Relaxed structures: VCuAl

Films of VCuAl were cut with (001) or (100) faces. Each has the bulk's composition, and bare surfaces. The in-plane lattice was held at the bulk's, and all atoms relaxed.

The (001) surface of VCuAl (P4/nmm), 8.4 Å film, relaxed in r2SCAN:
6
Lattice="3.0666 0 0 0 3.0666 0 0 0 20.003" pbc="T T F"
Cu 0 1.533 6.597
Al 1.533 0 7.804
V 0 1.533 9.44
V 1.533 0 10.563
Al 0 1.533 12.199
Cu 1.533 0 13.406

The (001) surface of VCuAl (P4/nmm), 8.4 Å film, relaxed in PBEsol:
6
Lattice="3.0572 0 0 0 3.0572 0 0 0 20.003" pbc="T T F"
Cu 0 1.529 6.614
Al 1.529 0 7.816
V 0 1.529 9.447
V 1.529 0 10.556
Al 0 1.529 12.187
Cu 1.529 0 13.389

The (100) surface of VCuAl (P4/nmm), 7.6 Å film, relaxed in r2SCAN:
15
Lattice="3.0666 0 0 0 8.4348 0 0 0 19.1143" pbc="T T F"
V 1.533 0.557 6.51
Al 1.533 6.178 6.614
Cu 1.533 3.533 6.68
V 0 7.915 7.942
Al 0 2.175 8.042
Cu 0 4.917 8.069
V 1.533 0.58 9.557
Cu 1.533 3.516 9.557
Al 1.533 6.278 9.557
Cu 0 4.917 11.045
Al 0 2.175 11.073
V 0 7.915 11.173
Cu 1.533 3.533 12.434
Al 1.533 6.178 12.501
V 1.533 0.557 12.605

The (100) surface of VCuAl (P4/nmm), 7.6 Å film, relaxed in PBEsol:
15
Lattice="3.0572 0 0 0 8.3888 0 0 0 19.1143" pbc="T T F"
V 1.529 0.555 6.544
Al 1.529 6.145 6.593
Cu 1.529 3.507 6.679
V 0 7.867 7.95
Al 0 2.165 8.06
Cu 0 4.895 8.064
V 1.529 0.565 9.557
Cu 1.529 3.513 9.557
Al 1.529 6.242 9.557
Al 0 2.165 11.055
Cu 0 4.895 11.05
V 0 7.867 11.165
Cu 1.529 3.507 12.435
Al 1.529 6.145 12.522
V 1.529 0.555 12.571
